Computed properties of La2PdPtSi4 (Amm2)

This crystal was derived from La2PdNiSi4 (Amm2; itself made from Mg2LaNi by substitution) by replacing Ni by Co, then replacing Co by Pt.

Structure relaxed by PBEsol in the program VASP. Relaxed separately: the machine-learned potential MACE-MPA-0.

Computing times, on virtual CPUs of a shared server
Method | k-points | One run
PBEsol (VASP) | 6×10×10 | 3.8 min on 8 CPUs
MACE-MPA-0 | n/a | under 1 s on 1 CPU
One run is the wall time to compute the 8-atom cell from scratch, at fixed geometry with those k-points, plus any analysis of its bands, orbitals and charges, which differs between methods.

A machine-learned potential finds that this structure, once disturbed, distorts and gains at least 95 meV per atom. The density of states is a broadened average over interpolated bands, and can be 20% or more from the value at the Fermi level itself.

Orthorhombic, Amm2 (No. 38), with a = 6.534 Å, b = 4.094 Å, c = 11.639 Å
Si 4c (0.299, 0, 0.1615), 4c (0.200, 0, 0.8393)
Pt 2b (1/2, 0, 0.6992)
Pd 2a (0, 0, 0.3003)
La 2a (0, 0, 0.5708), 2b (1/2, 0, 0.4281)

Method | Formation energy (eV/atom) | Volume per atom (Å³) | Density of states at E_F (states/eV per atom)
PBEsol | −0.831 | 19.46 | 0.36
MACE-MPA-0 | −0.791 | 19.92 | n/a

It has no band gap in PBEsol.

At 0 K, MACE-MPA-0 finds it unstable against strain.